Relaxed structures: Sc4In3Te

In Sc4In3Te, every Te atom was replaced by S or Se. Each began in the structure of Sc4In3Te, and the atoms and the lattice relaxed within its symmetry.

Sc4In3Te (Cmmm), unstable to distortion according to a learned potential, relaxed in r2SCAN (VASP):
{"group": "Cmmm", "cell": {"a": 9.495, "b": 11.799, "c": 3.609}, "sites": [["In", "2c", 0, 0.5, 0.5], ["In", "4e", 0.25, 0.25, 0], ["Sc", "4g", 0.2394, 0, 0], ["Sc", "4j", 0, 0.2445, 0.5], ["Te", "2d", 0, 0, 0.5]]}

Sc4In3S (Cmmm), unstable to distortion according to a learned potential, relaxed in PBEsol (GPAW):
{"group": "Cmmm", "cell": {"a": 9.318, "b": 11.28, "c": 3.399}, "sites": [["In", "2c", 0, 0.5, 0.5], ["In", "4e", 0.25, 0.25, 0], ["S", "2d", 0, 0, 0.5], ["Sc", "4g", 0.1999, 0, 0], ["Sc", "4j", 0, 0.2259, 0.5]]}

Sc4In3Se (Cmmm), unstable to distortion according to a learned potential, relaxed in PBEsol (GPAW):
{"group": "Cmmm", "cell": {"a": 9.348, "b": 11.416, "c": 3.44}, "sites": [["In", "2c", 0, 0.5, 0.5], ["In", "4e", 0.25, 0.25, 0], ["Sc", "4g", 0.2166, 0, 0], ["Sc", "4j", 0, 0.2332, 0.5], ["Se", "2d", 0, 0, 0.5]]}

Sc4In3Se (Cmmm), held on the lattice of Sc4In3Te, relaxed in r2SCAN (VASP):
{"group": "Cmmm", "cell": {"a": 9.494, "b": 11.799, "c": 3.609}, "sites": [["In", "2c", 0, 0.5, 0.5], ["In", "4e", 0.25, 0.25, 0], ["Sc", "4g", 0.2181, 0, 0], ["Sc", "4j", 0, 0.2329, 0.5], ["Se", "2d", 0, 0, 0.5]]}

Sc4In3Se (Cmmm), held on the lattice of Sc4In3Te, relaxed in PBEsol (GPAW):
{"group": "Cmmm", "cell": {"a": 9.454, "b": 11.627, "c": 3.513}, "sites": [["In", "2c", 0, 0.5, 0.5], ["In", "4e", 0.25, 0.25, 0], ["Sc", "4g", 0.2143, 0, 0], ["Sc", "4j", 0, 0.2318, 0.5], ["Se", "2d", 0, 0, 0.5]]}
